Relaxed structures: Rb2VCl3F

Films of Rb2VCl3F with (100) faces were cut to different thicknesses. Each has the bulk's composition, and bare surfaces. Indices refer to the conventional cell of the ordered crystal (Immm). The in-plane lattice was held at the bulk's, and all atoms relaxed.

Rb2VCl3F (Immm), spin-polarized, not the ground state, relaxed in PBEsol:
{"group": "Immm", "cell": {"a": 4.186, "b": 4.973, "c": 16.295}, "sites": [["Cl", "2d", 0, 0.5, 0], ["Cl", "4i", 0, 0, 0.1519], ["F", "2b", 0, 0.5, 0.5], ["Rb", "4i", 0, 0, 0.3546], ["V", "2a", 0, 0, 0]]}

Rb2VCl3F (Immm), spin-polarized, not the ground state, relaxed in r2SCAN+D3(BJ)-ATM:
{"group": "Immm", "cell": {"a": 4.196, "b": 5.036, "c": 16.422}, "sites": [["Cl", "2d", 0, 0.5, 0], ["Cl", "4i", 0, 0, 0.1537], ["F", "2b", 0, 0.5, 0.5], ["Rb", "4i", 0, 0, 0.3538], ["V", "2a", 0, 0, 0]]}

The (100) surface of Rb2VCl3F (Immm), 4.2 Å film, spin-polarized, not the ground state, relaxed in HSE06:
14
Lattice="16.699 0 0 0 5.0996 0 0 0 15.0928" pbc="T T F"
F 0 0 6.363
Cl 8.349 0 6.405
Rb 2.396 2.55 6.561
Cl 5.843 2.55 6.606
Cl 10.856 2.55 6.606
Rb 14.303 2.55 6.561
V 8.349 2.55 6.782
V 0 0 8.311
Cl 2.507 0 8.487
Rb 5.953 0 8.532
Rb 10.746 0 8.532
Cl 14.192 0 8.487
Cl 0 2.55 8.688
F 8.349 2.55 8.73

The (100) surface of Rb2VCl3F (Immm), 4.2 Å film, spin-polarized, not the ground state, relaxed in PBEsol:
14
Lattice="16.2949 0 0 0 4.9731 0 0 0 15.0928" pbc="T T F"
Cl 8.147 0 6.344
F 0 0 6.38
Rb 2.311 2.487 6.578
Cl 5.697 2.487 6.608
Cl 10.598 2.487 6.608
Rb 13.984 2.487 6.578
V 8.147 2.487 6.779
V 0 0 8.313
Cl 2.451 0 8.485
Rb 5.837 0 8.515
Rb 10.458 0 8.515
Cl 13.844 0 8.485
Cl 0 2.487 8.749
F 8.147 2.487 8.712

The (100) surface of Rb2VCl3F (Immm), 4.2 Å film, spin-polarized, not the ground state, relaxed in r2SCAN:
14
Lattice="16.5355 0 0 0 5.0618 0 0 0 15.0928" pbc="T T F"
F 0 0 6.387
Cl 8.268 0 6.367
Rb 2.351 2.531 6.548
Rb 14.185 2.531 6.548
Cl 5.765 2.531 6.6
Cl 10.77 2.531 6.6
V 8.268 2.531 6.756
V 0 0 8.337
Cl 2.502 0 8.493
Rb 5.917 0 8.544
Rb 10.619 0 8.544
Cl 14.033 0 8.493
Cl 0 2.531 8.726
F 8.268 2.531 8.706

The (100) surface of Rb2VCl3F (Immm), 4.2 Å film, spin-polarized, not the ground state, relaxed in r2SCAN+D3(BJ)-ATM:
14
Lattice="16.4205 0 0 0 5.0362 0 0 0 15.0928" pbc="T T F"
Cl 8.21 0 6.35
F 0 0 6.392
Rb 2.329 2.518 6.54
Rb 14.092 2.518 6.54
Cl 5.711 2.518 6.597
Cl 10.71 2.518 6.597
V 8.21 2.518 6.748
V 0 0 8.345
Cl 2.5 0 8.496
Cl 13.921 0 8.496
Rb 5.882 0 8.553
Rb 10.539 0 8.553
Cl 0 2.518 8.743
F 8.21 2.518 8.701

The (100) surface of Rb2VCl3F (Immm), 6.3 Å film, spin-polarized, not the ground state, relaxed in HSE06:
21
Lattice="16.699 0 0 0 5.0996 0 0 0 17.1855" pbc="T T F"
Cl 8.349 0 6.261
Cl 5.854 2.55 6.419
Cl 10.845 2.55 6.419
Rb 2.437 2.55 6.463
Rb 14.262 2.55 6.463
F 0 0 6.568
V 8.349 2.55 6.581
V 0 0 8.593
Cl 2.585 0 8.593
Rb 6.022 0 8.593
Rb 10.677 0 8.593
Cl 14.114 0 8.593
Cl 0 2.55 8.593
F 8.349 2.55 8.593
F 0 0 10.618
V 8.349 2.55 10.604
Rb 2.437 2.55 10.723
Rb 14.262 2.55 10.723
Cl 5.854 2.55 10.766
Cl 10.845 2.55 10.766
Cl 8.349 0 10.924

The (100) surface of Rb2VCl3F (Immm), 6.3 Å film, spin-polarized, not the ground state, relaxed in PBEsol:
21
Lattice="16.2949 0 0 0 4.9731 0 0 0 17.1855" pbc="T T F"
Cl 8.147 0 6.199
Rb 2.384 2.487 6.499
Cl 5.704 2.487 6.462
Cl 10.591 2.487 6.462
Rb 13.911 2.487 6.499
F 0 0 6.598
V 8.147 2.487 6.597
V 0 0 8.593
Cl 2.512 0 8.593
Rb 5.925 0 8.593
Rb 10.37 0 8.593
Cl 13.783 0 8.593
Cl 0 2.487 8.593
F 8.147 2.487 8.593
F 0 0 10.588
V 8.147 2.487 10.588
Rb 2.384 2.487 10.687
Cl 5.704 2.487 10.724
Cl 10.591 2.487 10.724
Rb 13.911 2.487 10.687
Cl 8.147 0 10.987

The (100) surface of Rb2VCl3F (Immm), 6.3 Å film, spin-polarized, not the ground state, relaxed in r2SCAN:
21
Lattice="16.5355 0 0 0 5.0618 0 0 0 17.1855" pbc="T T F"
Cl 8.268 0 6.245
Cl 5.778 2.531 6.44
Cl 10.758 2.531 6.44
Rb 2.395 2.531 6.458
Rb 14.141 2.531 6.458
F 0 0 6.565
V 8.268 2.531 6.583
V 0 0 8.593
Cl 2.567 0 8.593
Rb 5.971 0 8.593
Rb 10.565 0 8.593
Cl 13.968 0 8.593
Cl 0 2.531 8.593
F 8.268 2.531 8.593
F 0 0 10.621
V 8.268 2.531 10.602
Rb 2.395 2.531 10.728
Cl 5.778 2.531 10.746
Cl 10.758 2.531 10.746
Rb 14.141 2.531 10.728
Cl 8.268 0 10.941

The (100) surface of Rb2VCl3F (Immm), 6.3 Å film, spin-polarized, not the ground state, relaxed in r2SCAN+D3(BJ)-ATM:
21
Lattice="16.4205 0 0 0 5.0362 0 0 0 17.1855" pbc="T T F"
Cl 8.21 0 6.239
Cl 5.723 2.518 6.446
Cl 10.697 2.518 6.446
Rb 2.374 2.518 6.453
Rb 14.046 2.518 6.453
F 0 0 6.563
V 8.21 2.518 6.584
V 0 0 8.593
Cl 2.56 0 8.593
Rb 5.928 0 8.593
Rb 10.493 0 8.593
Cl 13.86 0 8.593
Cl 0 2.518 8.593
F 8.21 2.518 8.593
F 0 0 10.623
V 8.21 2.518 10.601
Rb 2.374 2.518 10.733
Cl 5.723 2.518 10.74
Cl 10.697 2.518 10.74
Rb 14.046 2.518 10.733
Cl 8.21 0 10.947

The (100) surface of Rb2VCl3F (Immm), 8.4 Å film, spin-polarized, not the ground state, relaxed in HSE06:
28
Lattice="16.699 0 0 0 5.0996 0 0 0 19.2783" pbc="T T F"
Cl 8.349 0 6.311
Rb 2.397 2.55 6.423
Cl 5.863 2.55 6.428
Cl 10.836 2.55 6.428
Rb 14.302 2.55 6.423
F 0 0 6.479
V 8.349 2.55 6.68
V 0 0 8.481
Cl 2.56 0 8.463
Rb 5.937 0 8.461
Rb 10.762 0 8.461
Cl 14.139 0 8.463
Cl 0 2.55 8.551
F 8.349 2.55 8.687
F 0 0 10.592
Cl 8.349 0 10.727
Rb 2.413 2.55 10.818
Cl 5.79 2.55 10.816
V 8.349 2.55 10.797
Cl 10.909 2.55 10.816
Rb 14.286 2.55 10.818
V 0 0 12.598
F 8.349 2.55 12.799
Cl 2.487 0 12.85
Rb 5.953 0 12.856
Rb 10.746 0 12.856
Cl 14.212 0 12.85
Cl 0 2.55 12.967

The (100) surface of Rb2VCl3F (Immm), 8.4 Å film, spin-polarized, not the ground state, relaxed in PBEsol:
28
Lattice="16.2949 0 0 0 4.9731 0 0 0 19.2783" pbc="T T F"
Cl 8.147 0 6.275
F 0 0 6.493
Rb 2.328 2.487 6.464
Cl 5.71 2.487 6.463
Cl 10.585 2.487 6.463
Rb 13.967 2.487 6.464
V 8.147 2.487 6.707
V 0 0 8.477
Cl 2.487 0 8.481
Rb 5.814 0 8.466
Rb 10.481 0 8.466
Cl 13.808 0 8.481
Cl 0 2.487 8.607
F 8.147 2.487 8.691
F 0 0 10.587
Cl 8.147 0 10.672
Rb 2.334 2.487 10.813
Cl 5.66 2.487 10.797
V 8.147 2.487 10.801
Cl 10.635 2.487 10.797
Rb 13.961 2.487 10.813
V 0 0 12.571
Cl 2.437 0 12.816
Rb 5.82 0 12.815
Rb 10.475 0 12.815
Cl 13.858 0 12.816
F 8.147 2.487 12.785
Cl 0 2.487 13.004

The (100) surface of Rb2VCl3F (Immm), 8.4 Å film, spin-polarized, not the ground state, relaxed in r2SCAN:
28
Lattice="16.5355 0 0 0 5.0618 0 0 0 19.2783" pbc="T T F"
Cl 8.268 0 6.295
Rb 2.366 2.531 6.423
Cl 5.782 2.531 6.444
Cl 10.753 2.531 6.444
Rb 14.169 2.531 6.423
F 0 0 6.489
V 8.268 2.531 6.675
V 0 0 8.491
Cl 2.544 0 8.483
Rb 5.888 0 8.479
Rb 10.648 0 8.479
Cl 13.991 0 8.483
Cl 0 2.531 8.565
F 8.268 2.531 8.678
F 0 0 10.6
Cl 8.268 0 10.713
Rb 2.38 2.531 10.8
Cl 5.724 2.531 10.796
V 8.268 2.531 10.787
Cl 10.812 2.531 10.796
Rb 14.156 2.531 10.8
V 0 0 12.603
Cl 2.485 0 12.835
Cl 14.05 0 12.835
F 8.268 2.531 12.79
Rb 5.901 0 12.855
Rb 10.634 0 12.855
Cl 0 2.531 12.983

The (100) surface of Rb2VCl3F (Immm), 8.4 Å film, spin-polarized, not the ground state, relaxed in r2SCAN+D3(BJ)-ATM:
28
Lattice="16.4205 0 0 0 5.0362 0 0 0 19.2783" pbc="T T F"
Cl 8.21 0 6.294
Rb 2.348 2.518 6.422
Rb 14.072 2.518 6.422
F 0 0 6.488
Cl 5.726 2.518 6.453
Cl 10.694 2.518 6.453
V 8.21 2.518 6.679
V 0 0 8.493
Cl 2.537 0 8.49
Rb 5.844 0 8.488
Rb 10.577 0 8.488
Cl 13.884 0 8.49
Cl 0 2.518 8.572
F 8.21 2.518 8.68
F 0 0 10.598
Cl 8.21 0 10.706
Rb 2.367 2.518 10.791
Cl 5.673 2.518 10.789
V 8.21 2.518 10.785
Cl 10.747 2.518 10.789
Rb 14.054 2.518 10.791
V 0 0 12.599
Cl 2.484 0 12.825
Cl 13.937 0 12.825
F 8.21 2.518 12.79
Rb 5.862 0 12.856
Rb 10.559 0 12.856
Cl 0 2.518 12.984

The (100) surface of Rb2VCl3F (Immm), 10.5 Å film, spin-polarized, not the ground state, relaxed in HSE06:
35
Lattice="16.699 0 0 0 5.0996 0 0 0 21.3711" pbc="T T F"
Cl 8.349 0 6.226
Rb 2.398 2.55 6.424
Cl 5.857 2.55 6.359
Cl 10.842 2.55 6.359
Rb 14.301 2.55 6.424
F 0 0 6.562
V 8.349 2.55 6.594
Rb 5.969 0 8.427
Rb 10.73 0 8.427
Cl 2.564 0 8.492
Cl 14.135 0 8.492
V 0 0 8.572
Cl 0 2.55 8.566
F 8.349 2.55 8.602
F 0 0 10.686
Cl 8.349 0 10.686
Rb 2.481 2.55 10.686
Cl 5.813 2.55 10.686
V 8.349 2.55 10.686
Cl 10.886 2.55 10.686
Rb 14.218 2.55 10.686
V 0 0 12.799
Cl 0 2.55 12.805
F 8.349 2.55 12.769
Cl 2.564 0 12.879
Rb 5.969 0 12.944
Rb 10.73 0 12.944
Cl 14.135 0 12.879
F 0 0 14.809
V 8.349 2.55 14.777
Rb 2.398 2.55 14.947
Rb 14.301 2.55 14.947
Cl 5.857 2.55 15.012
Cl 10.842 2.55 15.012
Cl 8.349 0 15.145

The (100) surface of Rb2VCl3F (Immm), 10.5 Å film, spin-polarized, not the ground state, relaxed in PBEsol:
35
Lattice="16.2949 0 0 0 4.9731 0 0 0 21.3711" pbc="T T F"
Cl 8.147 0 6.202
Cl 5.708 2.487 6.41
Cl 10.587 2.487 6.41
Rb 2.34 2.487 6.481
Rb 13.955 2.487 6.481
F 0 0 6.611
V 8.147 2.487 6.629
Rb 5.849 0 8.449
Rb 10.446 0 8.449
Cl 2.497 0 8.526
Cl 13.798 0 8.526
V 0 0 8.599
Cl 0 2.487 8.592
F 8.147 2.487 8.616
F 0 0 10.686
Cl 8.147 0 10.686
Rb 2.407 2.487 10.686
Cl 5.678 2.487 10.686
V 8.147 2.487 10.686
Cl 10.617 2.487 10.686
Rb 13.888 2.487 10.686
V 0 0 12.772
Cl 2.497 0 12.845
Cl 13.798 0 12.845
Cl 0 2.487 12.779
F 8.147 2.487 12.755
Rb 5.849 0 12.922
Rb 10.446 0 12.922
V 8.147 2.487 14.742
F 0 0 14.76
Rb 2.34 2.487 14.89
Rb 13.955 2.487 14.89
Cl 5.708 2.487 14.961
Cl 10.587 2.487 14.961
Cl 8.147 0 15.17

The (100) surface of Rb2VCl3F (Immm), 10.5 Å film, spin-polarized, not the ground state, relaxed in r2SCAN:
35
Lattice="16.5355 0 0 0 5.0618 0 0 0 21.3711" pbc="T T F"
Cl 8.268 0 6.221
Rb 2.362 2.531 6.424
Cl 5.778 2.531 6.384
Cl 10.757 2.531 6.384
Rb 14.174 2.531 6.424
F 0 0 6.565
V 8.268 2.531 6.6
Rb 5.915 0 8.445
Rb 10.621 0 8.445
Cl 2.55 0 8.504
Cl 13.985 0 8.504
V 0 0 8.578
Cl 0 2.531 8.578
F 8.268 2.531 8.606
F 0 0 10.686
Cl 8.268 0 10.686
Rb 2.447 2.531 10.686
Cl 5.745 2.531 10.686
V 8.268 2.531 10.686
Cl 10.79 2.531 10.686
Rb 14.088 2.531 10.686
V 0 0 12.794
Cl 0 2.531 12.793
F 8.268 2.531 12.765
Cl 2.55 0 12.867
Rb 5.915 0 12.926
Rb 10.621 0 12.926
Cl 13.985 0 12.867
F 0 0 14.806
V 8.268 2.531 14.771
Rb 2.362 2.531 14.947
Rb 14.174 2.531 14.947
Cl 5.778 2.531 14.987
Cl 10.757 2.531 14.987
Cl 8.268 0 15.15

The (100) surface of Rb2VCl3F (Immm), 10.5 Å film, spin-polarized, not the ground state, relaxed in r2SCAN+D3(BJ)-ATM:
35
Lattice="16.4205 0 0 0 5.0362 0 0 0 21.3711" pbc="T T F"
Cl 8.21 0 6.223
Rb 2.341 2.518 6.431
Cl 5.723 2.518 6.398
Cl 10.698 2.518 6.398
Rb 14.079 2.518 6.431
F 0 0 6.569
V 8.21 2.518 6.606
Cl 2.543 0 8.516
Rb 5.869 0 8.456
Rb 10.551 0 8.456
Cl 13.877 0 8.516
V 0 0 8.584
Cl 0 2.518 8.592
F 8.21 2.518 8.609
F 0 0 10.686
Cl 8.21 0 10.686
Rb 2.437 2.518 10.686
Cl 5.696 2.518 10.686
V 8.21 2.518 10.686
Cl 10.725 2.518 10.686
Rb 13.983 2.518 10.686
V 0 0 12.787
Cl 0 2.518 12.779
F 8.21 2.518 12.762
Cl 2.543 0 12.855
Rb 5.869 0 12.915
Rb 10.551 0 12.915
Cl 13.877 0 12.855
F 0 0 14.802
V 8.21 2.518 14.765
Rb 2.341 2.518 14.941
Rb 14.079 2.518 14.941
Cl 5.723 2.518 14.973
Cl 10.698 2.518 14.973
Cl 8.21 0 15.148
